Tetragonal AuCu2Zn from first principles

The starting structure is a calculated one from the Alexandria database (agm003188476).

r2SCAN: meta-GGA DFT (our DFT code), gave the structure
HSE06: hybrid DFT (our DFT code), relaxed for itself

Computing times, on virtual CPUs of a shared AMD EPYC server
Method | k-points | One run
r2SCAN (our DFT code) | 13×13×13 | 76 s on 1 CPU
TM (VASP) | 13×13×13 | not given
LAK (VASP) | 13×13×13 | not given
HSE06 (our DFT code) | 11×11×11 | 49 s on 8 CPUs
HSEsol (our DFT code) | 11×11×11 | 46 s on 8 CPUs
RPA@r2SCAN (VASP) | n/a | not given
One run is the wall time to compute the 4-atom cell from scratch, at fixed geometry with those k-points, plus any analysis of its bands, orbitals and charges, which differs between methods. The RPA's time for a cell covers about twenty starts of its program, on the primitive cell and several k-meshes, which count as one run.

The plasma energy is the unscreened one, from the bands' slopes on the Fermi surface, which was sampled on a fine grid of its own, and not on the k-mesh. It is not the plasmon's energy, which is shifted by transitions between bands. Among metals that have been measured, Drude fits to optical data mostly come within 10% of such values for simple and noble metals. They are up to about 40% lower for transition metals and their compounds, and lower still for strongly correlated ones. The mean over directions is a root mean square. Spin-orbit coupling can matter with Au: in tests on metals with 5d elements, it lowered the plasma energy by 5% typically and 17% at most. The resistivity is only the part that phonons cause in a perfect, ordered crystal, by the Boltzmann equation with harmonic phonons and no thermal expansion. In tests, half of 74 compounds measured 1.1 to 2 times r2SCAN's value, or 1.2 to 2.1 times PBEsol's, in part from their defects. A quarter measured more, carbides often several times as much, and a few about a third less than was computed. Spin-orbit coupling is left out, and can matter with Au: in tests with Ta, W, Re, Ir and Pt, leaving it out put the resistivity 4 to 36% low. The mean over directions is the inverse of the mean conductivity, and is near a polycrystal's value. HSE06 tends to make a metal's bands too wide and its moments too large, so a GGA is often nearer to measurement.

Tetragonal, I-4m2 (No. 119), with a = 3.780 Å, c = 7.576 Å
Cu 2a (0, 0, 0), 2d (1/2, 0, 1/4)
Zn 2c (0, 1/2, 1/4)
Au 2b (0, 0, 1/2)

Property | Method and value
Formation energy (eV/atom) | r2SCAN gives −0.123, HSE06 gives −0.161
Volume per atom (Å³) | r2SCAN gives 13.53, HSE06 gives 13.95
Resistivity from phonons at 300 K (mean over directions), in μΩ cm | r2SCAN gives 4.21
Drude plasma energy (mean over directions), in eV | r2SCAN gives 8.75

It has no band gap in r2SCAN. It has none in HSE06 or HSEsol either.

At 0 K, r2SCAN finds no imaginary vibration in a supercell of 500 atoms. The RPA's numerical error is about 5 meV per atom in a crystal with a clear gap and 15 in one without, or at times three times that, so it doesn't resolve smaller differences. In RPA@r2SCAN (VASP), at the r2SCAN geometry, this crystal's formation energy from the elements is −0.158 eV/atom.